Relaxed structures: Zn2SnTe2Se2

In Zn2SnTe2Se2 at 6 GPa, every Zn atom was replaced by Mg, Cd or Hg. Each began in the structure of Zn2SnTe2Se2, and the atoms and the lattice relaxed at 6 GPa within its symmetry.

Zn2SnTe2Se2 (P2), at 6 GPa, relaxed in B1WC (VASP):
{"group": "P2", "cell": {"a": 5.606, "b": 5.491, "c": 5.629, "beta": 91.22}, "sites": [["Se", "2e", 0.2267, 0.7853, 0.2623], ["Sn", "1d", 0.5, 0.5049, 0.5], ["Te", "2e", 0.2034, 0.2101, 0.7346], ["Zn", "1a", 0, 0.5232, 0], ["Zn", "1c", 0.5, 0.9811, 0]]}

Mg2SnTe2Se2 (P2), at 6 GPa, relaxed in r2SCAN (our DFT code):
{"group": "P2", "cell": {"a": 5.81, "b": 5.667, "c": 5.832, "beta": 90.7}, "sites": [["Mg", "1a", 0, 0.4542, 0], ["Mg", "1b", 0, 0.0312, 0.5], ["Se", "2e", 0.2835, 0.2217, 0.2382], ["Sn", "1d", 0.5, 0.5076, 0.5], ["Te", "2e", 0.2632, 0.7818, 0.7944]]}

Mg2SnTe2Se2 (P2), at 6 GPa, relaxed in PBEsol (our DFT code):
{"group": "P2", "cell": {"a": 5.768, "b": 5.38, "c": 5.89, "beta": 90.05}, "sites": [["Mg", "1a", 0, 0.4268, 0], ["Mg", "1c", 0.5, 0.0349, 0], ["Se", "2e", 0.2386, 0.2124, 0.7019], ["Sn", "1d", 0.5, 0.5261, 0.5], ["Te", "2e", 0.1863, 0.7938, 0.2558]]}

Mg2SnTe2Se2 (P2), at 6 GPa, relaxed in B1WC (VASP):
{"group": "P2", "cell": {"a": 5.745, "b": 5.472, "c": 5.843, "beta": 90.28}, "sites": [["Mg", "1a", 0, 0.56, 0], ["Mg", "1c", 0.5, 0.9659, 0], ["Se", "2e", 0.2373, 0.7842, 0.2932], ["Sn", "1d", 0.5, 0.483, 0.5], ["Te", "2e", 0.1949, 0.2113, 0.7392]]}

Mg2SnTe2Se2 (P2), at 6 GPa, relaxed in HSE06 (VASP):
{"group": "P2", "cell": {"a": 5.806, "b": 5.634, "c": 5.815, "beta": 90.73}, "sites": [["Mg", "1a", 0, 0.5461, 0], ["Mg", "1c", 0.5, 0.9692, 0], ["Se", "2e", 0.2379, 0.7792, 0.2845], ["Sn", "1d", 0.5, 0.492, 0.5], ["Te", "2e", 0.2041, 0.2172, 0.7352]]}

Cd2SnTe2Se2 (P2), at 6 GPa, relaxed in r2SCAN (our DFT code):
{"group": "P2", "cell": {"a": 5.872, "b": 5.755, "c": 5.873, "beta": 90.3}, "sites": [["Cd", "1a", 0, 0.4654, 0], ["Cd", "1b", 0, 0.0182, 0.5], ["Se", "2e", 0.2916, 0.2225, 0.2343], ["Sn", "1d", 0.5, 0.5011, 0.5], ["Te", "2e", 0.2793, 0.7852, 0.7939]]}

Cd2SnTe2Se2 (P2), at 6 GPa, relaxed in PBEsol (our DFT code):
{"group": "P2", "cell": {"a": 5.731, "b": 5.607, "c": 5.891, "beta": 90.21}, "sites": [["Cd", "1a", 0, 0.4589, 0], ["Cd", "1c", 0.5, 0.0163, 0], ["Se", "2e", 0.2278, 0.2147, 0.7034], ["Sn", "1d", 0.5, 0.5052, 0.5], ["Te", "2e", 0.1944, 0.7951, 0.279]]}

Cd2SnTe2Se2 (P2), at 6 GPa, relaxed in B1WC (VASP):
{"group": "P2", "cell": {"a": 5.751, "b": 5.631, "c": 5.863, "beta": 90.02}, "sites": [["Cd", "1a", 0, 0.5379, 0], ["Cd", "1c", 0.5, 0.9825, 0], ["Se", "2e", 0.23, 0.7824, 0.2959], ["Sn", "1d", 0.5, 0.4968, 0.5], ["Te", "2e", 0.1994, 0.209, 0.72]]}

Cd2SnTe2Se2 (P2), at 6 GPa, relaxed in HSE06 (VASP):
{"group": "P2", "cell": {"a": 5.858, "b": 5.757, "c": 5.867, "beta": 90.41}, "sites": [["Cd", "1a", 0, 0.4699, 0], ["Cd", "1b", 0, 0.0163, 0.5], ["Se", "2e", 0.2909, 0.2227, 0.2339], ["Sn", "1d", 0.5, 0.4986, 0.5], ["Te", "2e", 0.2832, 0.7849, 0.7928]]}

Hg2SnTe2Se2 (P2), at 6 GPa, relaxed in r2SCAN (our DFT code):
{"group": "P2", "cell": {"a": 5.88, "b": 5.737, "c": 5.887, "beta": 90.44}, "sites": [["Hg", "1a", 0, 0.4754, 0], ["Hg", "1c", 0.5, 0.9865, 0], ["Se", "2e", 0.2348, 0.2261, 0.713], ["Sn", "1d", 0.5, 0.4971, 0.5], ["Te", "2e", 0.2015, 0.7944, 0.2918]]}

Hg2SnTe2Se2 (P2), at 6 GPa, relaxed in PBEsol (our DFT code):
{"group": "P2", "cell": {"a": 5.767, "b": 5.608, "c": 5.871, "beta": 91.04}, "sites": [["Hg", "1a", 0, 0.4694, 0], ["Hg", "1c", 0.5, 0.9845, 0], ["Se", "2e", 0.2278, 0.2187, 0.7082], ["Sn", "1d", 0.5, 0.5001, 0.5], ["Te", "2e", 0.1916, 0.8043, 0.292]]}

Hg2SnTe2Se2 (P2), at 6 GPa, relaxed in B1WC (VASP):
{"group": "P2", "cell": {"a": 5.784, "b": 5.648, "c": 5.837, "beta": 90.53}, "sites": [["Hg", "1a", 0, 0.4739, 0], ["Hg", "1c", 0.5, 0.9917, 0], ["Se", "2e", 0.2295, 0.2209, 0.7088], ["Sn", "1d", 0.5, 0.4975, 0.5], ["Te", "2e", 0.1981, 0.7975, 0.292]]}

Hg2SnTe2Se2 (P2), at 6 GPa, relaxed in HSE06 (VASP):
{"group": "P2", "cell": {"a": 5.844, "b": 5.762, "c": 5.891, "beta": 90.15}, "sites": [["Hg", "1a", 0, 0.4831, 0], ["Hg", "1b", 0, 0.9951, 0.5], ["Se", "2e", 0.2861, 0.2247, 0.2326], ["Sn", "1d", 0.5, 0.4922, 0.5], ["Te", "2e", 0.2943, 0.79, 0.7934]]}
